Computed properties of TaSnSi8C10 (R3m)

TaSnSi8C10 was modelled from SnSi4C5 (R3m; itself made from SiC by substitution) by replacing 50% of the Sn by Ti in an ordered pattern, then replacing Ti by Ta.

The geometry is from PBEsol (420 eV cutoff) under symmetry constraints. Values from the machine-learned potential PET-MAD-S 1.6 follow a separate relaxation.

Computing times, on virtual CPUs of a shared Intel Xeon (Granite Rapids) server
Method | k-points | One run
PBEsol | 5×5×5 | 66 s on 1 CPU
PET-MAD-S 1.6 | n/a | under 1 s on 1 CPU
One run is the wall time to compute the 20-atom cell from scratch, at fixed geometry with those k-points, plus any analysis of its bands, orbitals and charges, which differs between methods.

The density of states is a broadened average over interpolated bands, and can be 20% or more from the value at the Fermi level itself. PBEsol: This metal's shear constants change too much with the k-mesh or smearing to give. The formation energy's elemental references include diamond-cubic C.

Property | Method and value
Formation energy (eV/atom) | PBEsol gives −0.020, PET-MAD-S 1.6 gives −0.102
Volume per atom (Å³) | PBEsol gives 11.23, PET-MAD-S 1.6 gives 11.29
Bulk modulus (GPa) | PET-MAD-S 1.6 gives 200
Density of states within 0.4 eV of E_F (states/eV per atom) | PBEsol gives 0.10

It has no band gap in PBEsol, and the states at the Fermi level are mainly Ta d and C p.

At 0 K, PET-MAD-S 1.6 finds no imaginary vibration in a supercell of 80 atoms.

data_TaSnSi8C10
_symmetry_space_group_name_H-M 'R3m'
_symmetry_Int_Tables_number 160
_cell_length_a 3.151
_cell_length_b 3.151
_cell_length_c 78.347
_cell_angle_alpha 90
_cell_angle_beta 90
_cell_angle_gamma 120
loop_
_atom_site_label
_atom_site_fract_x
_atom_site_fract_y
_atom_site_fract_z
C1 0 0 0.0652
C2 0 0 0.5654
C3 0 0 0.2001
C4 0 0 0.6999
C5 0 0 0.3026
C6 0 0 0.8031
C7 0 0 0.4298
C8 0 0 0.9305
C9 0 0 0.0012
C10 0 0 0.5014
Si1 0 0 0.0409
Si2 0 0 0.5412
Si3 0 0 0.1759
Si4 0 0 0.6756
Si5 0 0 0.4062
Si6 0 0 0.9065
Si7 0 0 0.4772
Si8 0 0 0.9769
Ta1 0 0 0.2754
Sn1 0 0 0.775